Crystal record: HfZnGa (P-62m)

HfZnGa was derived from HfCoGa (P-62m) by replacing Co by Zn.

Method
Structure relaxed by PBEsol in the program VASP. Relaxed separately: the machine-learned potential PET-OMat-S.

Computing times, on virtual CPUs of a shared server
Method | k-points | One run
PBEsol (VASP) | 5×5×10 | 2.4 min on 1 CPU
PET-OMat-S | n/a | under 1 s on 1 CPU
One run is the wall time to compute the 9-atom cell from scratch, at fixed geometry with those k-points, plus any analysis of its bands, orbitals and charges, which differs between methods.

A machine-learned potential finds that this structure, once disturbed, distorts and gains at least 103 meV per atom. The density of states is a broadened average over interpolated bands, and can be 20% or more from the value at the Fermi level itself.

Structure
The crystal is hexagonal (P-62m). Its primitive cell in fractional coordinates:
a, b, c = 7.296, 7.296, 3.211 Å; α, β, γ = 90°, 90°, 120°
Zn 0.6667 0.3333 0
Zn 0.3333 0.6667 0
Zn 0 0 0.5
Ga 0.7041 0.7041 0
Ga 0.2959 0 0
Ga 0 0.2959 0
Hf 0.3688 0.3688 0.5
Hf 0.6312 0 0.5
Hf 0 0.6312 0.5

Properties
Property | PBEsol | PET-OMat-S
Formation energy (eV/atom) | −0.321 | −0.263
Volume per atom (Å³) | 16.45 | 17.18
Bulk modulus (GPa) | n/a | 106
Density of states within 0.4 eV of E_F (states/eV per atom) | 0.38 | n/a

It has no band gap in PBEsol, and the states at the Fermi level are mainly Hf d.

Stability
At 0 K, PET-OMat-S finds it unstable, with imaginary vibration at the zone centre (down to 86i cm⁻¹).